Computed properties of Cd2MoC2 (Imm2)

The starting structure is that of CrB4 (Immm), with B replaced by equal parts of Cd and C and Cr replaced by Mo in one ordered arrangement.

Method
The geometry is from PBEsol (Quantum ESPRESSO, 50 Ry cutoff) under symmetry constraints. Values from the machine-learned potential MACE-MPA-0 follow a separate relaxation.

Computing times, on virtual CPUs of a shared server
Method | k-points | One run
PBEsol (Quantum ESPRESSO) | 14×14×14 | 2.5 min on 16 CPUs
MACE-MPA-0 | n/a | under 1 s on 1 CPU
One run is the wall time to compute the 5-atom cell from scratch, at fixed geometry with those k-points, plus any analysis of its bands, orbitals and charges, which differs between methods.

A machine-learned potential finds that this structure, once disturbed, distorts and gains at least 171 meV per atom. The density of states is a broadened average over interpolated bands, and can be 20% or more from the value at the Fermi level itself. The formation energy's elemental references include diamond-cubic C.

Properties
Formation energy (eV/atom): PBEsol gives 1.002, MACE-MPA-0 gives 0.902
Volume per atom (Å³): PBEsol gives 18.04, MACE-MPA-0 gives 18.66
Bulk modulus (GPa): MACE-MPA-0 gives 76
Density of states at E_F (states/eV per atom): PBEsol gives 0.27

It has no band gap in PBEsol, and the states at the Fermi level are mainly Mo d and C p.

Stability
At 0 K, MACE-MPA-0 finds it unstable, with imaginary vibration in a supercell of 40 atoms (down to 38i cm⁻¹). In PBEsol it is unstable against its elements.

Structure
data_Cd2MoC2
_symmetry_space_group_name_H-M 'Imm2'
_symmetry_Int_Tables_number 44
_cell_length_a 3.056
_cell_length_b 8.141
_cell_length_c 7.251
_cell_angle_alpha 90
_cell_angle_beta 90
_cell_angle_gamma 90
loop_
_atom_site_label
_atom_site_fract_x
_atom_site_fract_y
_atom_site_fract_z
C1 0 0.3444 0.3562
Mo1 0 0 0.9313
Cd1 0 0.2869 0.6781